Relaxed structures: HfZr2Ti2N5

Biaxial strain was applied to HfZr2Ti2N5 in the (110) plane. Positive strain is tensile. Indices refer to the conventional cell of the ordered crystal (I4/mmm). The atoms and the rest of the lattice relaxed, so that the only stress is the imposed one.

HfZr2Ti2N5 (I4/mmm), -2.4% biaxial strain in the (110) plane, relaxed in PBE (VASP):
{"group": "Fmmm", "cell": {"a": 4.359, "b": 4.517, "c": 21.861}, "sites": [["Hf", "4a", 0, 0, 0], ["N", "4b", 0, 0, 0.5], ["N", "8i", 0, 0, 0.0982], ["N", "8i", 0, 0, 0.3026], ["Ti", "8i", 0, 0, 0.4006], ["Zr", "8i", 0, 0, 0.1971]]}

HfZr2Ti2N5 (I4/mmm), -1.2% biaxial strain in the (110) plane, relaxed in PBE (VASP):
{"group": "Fmmm", "cell": {"a": 4.412, "b": 4.491, "c": 22.13}, "sites": [["Hf", "4a", 0, 0, 0], ["N", "4b", 0, 0, 0.5], ["N", "8i", 0, 0, 0.0979], ["N", "8i", 0, 0, 0.3022], ["Ti", "8i", 0, 0, 0.4004], ["Zr", "8i", 0, 0, 0.1967]]}

HfZr2Ti2N5 (I4/mmm), +1.2% biaxial strain in the (110) plane, relaxed in PBE (VASP):
{"group": "Fmmm", "cell": {"a": 4.444, "b": 4.519, "c": 22.667}, "sites": [["Hf", "4a", 0, 0, 0], ["N", "4b", 0, 0, 0.5], ["N", "8i", 0, 0, 0.0975], ["N", "8i", 0, 0, 0.3017], ["Ti", "8i", 0, 0, 0.4002], ["Zr", "8i", 0, 0, 0.1956]]}

HfZr2Ti2N5 (I4/mmm), +2.4% biaxial strain in the (110) plane, relaxed in PBE (VASP):
{"group": "Fmmm", "cell": {"a": 4.423, "b": 4.573, "c": 22.936}, "sites": [["Hf", "4a", 0, 0, 0], ["N", "4b", 0, 0, 0.5], ["N", "8i", 0, 0, 0.0972], ["N", "8i", 0, 0, 0.3017], ["Ti", "8i", 0, 0, 0.4002], ["Zr", "8i", 0, 0, 0.1949]]}

HfZr2Ti2N5 (I4/mmm), +2.4% biaxial strain in the (110) plane, other dimensions held, relaxed in PBE (VASP):
{"group": "Fmmm", "cell": {"a": 4.466, "b": 4.573, "c": 22.936}, "sites": [["Hf", "4a", 0, 0, 0], ["N", "4b", 0, 0, 0.5], ["N", "8i", 0, 0, 0.0972], ["N", "8i", 0, 0, 0.3018], ["Ti", "8i", 0, 0, 0.4002], ["Zr", "8i", 0, 0, 0.195]]}
